Crystal record: MgCdHg3O5 (Cm)

MgCdHg3O5 was modelled from MgCd4O5 (I4/m) by replacing 75% of the Cd by Hg in an ordered pattern.

r2SCAN: meta-GGA DFT (VASP), gave the structure
MACE-MPA-0: machine-learned potential, relaxed for itself
optPBE-vdW: plane-wave DFT (VASP), relaxed for itself

Computing times, on virtual CPUs of a shared Intel Xeon server
Method | k-points | One run
r2SCAN (VASP) | 8×8×8 | 5.5 min on 8 CPUs
optPBE-vdW (VASP) | 8×8×8 | 3.7 min on 8 CPUs
HSE06 (VASP) | 5×5×5 | 1.7 h on 16 CPUs
MACE-MPA-0 | n/a | under 1 s on 1 CPU
One run is the wall time to compute the 10-atom cell from scratch, at fixed geometry with those k-points, plus any analysis of its bands, orbitals and charges, which differs between methods.

A machine-learned potential finds that this structure, once disturbed, distorts and gains at least 55 meV per atom. optPBE-vdW is a nonlocal van der Waals functional whose exchange was fitted to molecular dimers. The density of states is a broadened average over interpolated bands, and can be 20% or more from the value at the Fermi level itself.

The crystal is monoclinic (Cm). Its primitive cell in POSCAR format:
MgCdHg3O5
1.0
-3.9703 -2.3065 3.7428
3.9703 -2.3065 -3.7428
3.8825 2.3065 3.6549
O Mg Hg Cd
5 1 3 1
Direct
0.4928 0.5106 0.0033
0.0748 0.7447 0.8195
0.9311 0.2616 0.1927
0.2808 0.061 0.3419
0.7149 0.9253 0.6402
0.9979 0.002 0.9999
0.2056 0.3946 0.6002
0.7993 0.5977 0.397
0.6 0.2065 0.8065
0.4028 0.7959 0.1987

At 0 K, MACE-MPA-0 finds it unstable, with imaginary vibration in a supercell of 80 atoms (down to 192i cm⁻¹).

Formation energy (eV/atom): r2SCAN gives −0.956, MACE-MPA-0 gives −0.924, optPBE-vdW gives −0.943
Volume per atom (Å³): r2SCAN gives 13.40, MACE-MPA-0 gives 14.06, optPBE-vdW gives 14.03
Bulk modulus (GPa): MACE-MPA-0 gives 99
Density of states within 0.4 eV of E_F (states/eV per atom): r2SCAN gives 0.13, optPBE-vdW gives 0.15

It has no band gap in r2SCAN, and the states at the Fermi level are mainly O p and Hg d.